Orthorhombic Cu2PbSe2Te from first principles

This crystal was derived from Cu2GeSe2Te (Imm2) by replacing Ge by Pb.

How was it computed?
The geometry is from r2SCAN (VASP, 500 eV cutoff) under symmetry constraints. Single-point runs followed with the hybrid HSE06 (VASP). Values from PBEsol (VASP) and the machine-learned potential PET-OMat-S follow a separate relaxation.

Computing times, on virtual CPUs of a shared Intel Xeon server
Method | k-points | One run
r2SCAN (VASP) | 9×9×9 | not given
r2SCAN (GPAW) | 9×9×9 | 9.3 min on 8 CPUs
PBEsol (VASP) | 9×9×9 | not given
r2SCAN-L (VASP) | 9×9×9 | not given
HSE06 (VASP) | 8×8×8 | not given
PET-OMat-S | n/a | under 1 s on 1 CPU
One run is the wall time to compute the 6-atom cell from scratch, at fixed geometry with those k-points, plus any analysis of its bands, orbitals and charges, which differs between methods. HSE06 (VASP) takes its exact exchange from every second k-point along each axis.

HSE06 tends to make a metal's bands too wide and its moments too large, so a GGA is often nearer to measurement. The density of states is a broadened average over interpolated bands, and can be 20% or more from the value at the Fermi level itself.

Where are the atoms?
The crystal is orthorhombic (Imm2). Its primitive cell in fractional coordinates:
a, b, c = 4.148, 5.908, 7.311 Å; α, β, γ = 66.17°, 106.48°, 90°
Cu 0.3183 0.6861 0.6365
Cu 0.6817 0.3226 0.3635
Pb 0 0.0607 0
Se 0.1896 0.1067 0.3792
Se 0.8104 0.486 0.6208
Te 0.5 0.7054 0

What is known of its stability?
At 0 K, PET-OMat-S finds no imaginary vibration in a supercell of 24 atoms.

What does the calculation predict?
Property | Method and value
Formation energy (eV/atom) | r2SCAN gives −0.226, PBEsol gives −0.125, PET-OMat-S gives −0.171
Volume per atom (Å³) | r2SCAN gives 25.97, PBEsol gives 25.30, PET-OMat-S gives 26.51
Bulk modulus (GPa) | PET-OMat-S gives 48
Density of states at E_F (states/eV per atom) | r2SCAN gives 0.58, HSE06 gives 0.27, PBEsol gives 0.61

It has no band gap in r2SCAN, and the states at the Fermi level are mainly Cu d and Se p. It has none in HSE06 either.